Relaxed structures: Sr2SiGeO6

In Sr2SiGeO6, every Sr atom was replaced by Ca or Ba. Each began in the structure of Sr2SiGeO6, and the atoms and the lattice relaxed within its symmetry.

Sr2SiGeO6 (Fm-3m), relaxed in PBEsol (our DFT code):
{"group": "Fm-3m", "cell": {"a": 7.451}, "sites": [["Ge", "4b", 0, 0, 0.5], ["O", "24e", 0, 0, 0.2436], ["Si", "4a", 0, 0, 0], ["Sr", "8c", 0.25, 0.25, 0.25]]}

Sr2SiGeO6 (Fm-3m), relaxed in MS0 (VASP):
{"group": "Fm-3m", "cell": {"a": 7.485}, "sites": [["Ge", "4b", 0, 0, 0.5], ["O", "24e", 0, 0, 0.2437], ["Si", "4a", 0, 0, 0], ["Sr", "8c", 0.25, 0.25, 0.25]]}

Ca2SiGeO6 (Fm-3m), unstable to distortion according to a learned potential, relaxed in r2SCAN (our DFT code):
{"group": "Fm-3m", "cell": {"a": 7.301}, "sites": [["Ca", "8c", 0.25, 0.25, 0.25], ["Ge", "4b", 0, 0, 0.5], ["O", "24e", 0, 0, 0.244], ["Si", "4a", 0, 0, 0]]}

Ca2SiGeO6 (Fm-3m), unstable to distortion according to a learned potential, relaxed in MS0 (VASP):
{"group": "Fm-3m", "cell": {"a": 7.317}, "sites": [["Ca", "8c", 0.25, 0.25, 0.25], ["Ge", "4b", 0, 0, 0.5], ["O", "24e", 0, 0, 0.2443], ["Si", "4a", 0, 0, 0]]}

Ba2SiGeO6 (Fm-3m), unstable to distortion according to a learned potential, relaxed in PBEsol (our DFT code):
{"group": "Fm-3m", "cell": {"a": 7.68}, "sites": [["Ba", "8c", 0.25, 0.25, 0.25], ["Ge", "4b", 0, 0, 0.5], ["O", "24e", 0, 0, 0.2427], ["Si", "4a", 0, 0, 0]]}

Ba2SiGeO6 (Fm-3m), unstable to distortion according to a learned potential, relaxed in MS0 (VASP):
{"group": "Fm-3m", "cell": {"a": 7.731}, "sites": [["Ba", "8c", 0.25, 0.25, 0.25], ["Ge", "4b", 0, 0, 0.5], ["O", "24e", 0, 0, 0.2425], ["Si", "4a", 0, 0, 0]]}

Ca2SiGeO6 (Fm-3m), held on the lattice of Sr2SiGeO6, relaxed in r2SCAN (our DFT code):
{"group": "Fm-3m", "cell": {"a": 7.457}, "sites": [["Ca", "8c", 0.25, 0.25, 0.25], ["Ge", "4b", 0, 0, 0.5], ["O", "24e", 0, 0, 0.2439], ["Si", "4a", 0, 0, 0]]}

Ca2SiGeO6 (Fm-3m), held on the lattice of Sr2SiGeO6, relaxed in PBEsol (our DFT code):
{"group": "Fm-3m", "cell": {"a": 7.451}, "sites": [["Ca", "8c", 0.25, 0.25, 0.25], ["Ge", "4b", 0, 0, 0.5], ["O", "24e", 0, 0, 0.2437], ["Si", "4a", 0, 0, 0]]}

Ca2SiGeO6 (Fm-3m), held on the lattice of Sr2SiGeO6, relaxed in MS0 (VASP):
{"group": "Fm-3m", "cell": {"a": 7.485}, "sites": [["Ca", "8c", 0.25, 0.25, 0.25], ["Ge", "4b", 0, 0, 0.5], ["O", "24e", 0, 0, 0.2439], ["Si", "4a", 0, 0, 0]]}
